Orthorhombic Co2Ni2Si7Ge from first principles

This crystal was built from CoNiSi4 (P4/mmm; itself made from NiSi2 by substitution) by replacing 12.5% of the Si by Ge in an ordered pattern.

PBE: plane-wave DFT, gave the structure
PET-OMat-S: machine-learned potential, relaxed for itself
r2SCAN: meta-GGA DFT, relaxed for itself

Computing times, on virtual CPUs of a shared Intel Xeon (Granite Rapids) server
Method | k-points | One run
PBE | 7×7×7 | 1.9 min on 2 CPUs
r2SCAN | 7×7×7 | 1.8 min on 1 CPU
PET-OMat-S | n/a | under 1 s on 1 CPU
One run is the wall time to compute the 12-atom cell from scratch, at fixed geometry with those k-points, plus any analysis of its bands, orbitals and charges, which differs between methods.

The density of states is a broadened average over interpolated bands, and can be 20% or more from the value at the Fermi level itself. The properties listed below are for a state with no moment on Co or Ni.

The crystal is orthorhombic, Fmm2 (No. 42), with a = 7.660 Å, b = 7.667 Å, c = 10.901 Å. Its sites are Ge 4a (0, 0, 0.3757); Si 4a (0, 0, 0.8775), 4a (0, 0, 0.6240), 4a (0, 0, 0.1217), 8b (1/4, 1/4, 0.1228), 8b (1/4, 1/4, 0.3777); Co 8d (0.246, 0, 0.0023); Ni 8c (0, 0.254, 0.2478).

Property | Method and value
Formation energy (eV/atom) | PBE gives −0.395, PET-OMat-S gives −0.383, r2SCAN gives −0.369
Volume per atom (Å³) | PBE gives 13.34, PET-OMat-S gives 13.26, r2SCAN gives 12.90
Bulk modulus (GPa) | PET-OMat-S gives 147
Density of states within 0.4 eV of E_F (states/eV per atom) | PBE gives 0.22, r2SCAN gives 0.18

It has no band gap in PBE. The tight-binding model GFN1-xTB disagrees on the volume per atom, giving 14.28 Å³.

At 0 K, PET-OMat-S finds no imaginary vibration in a supercell of 24 atoms.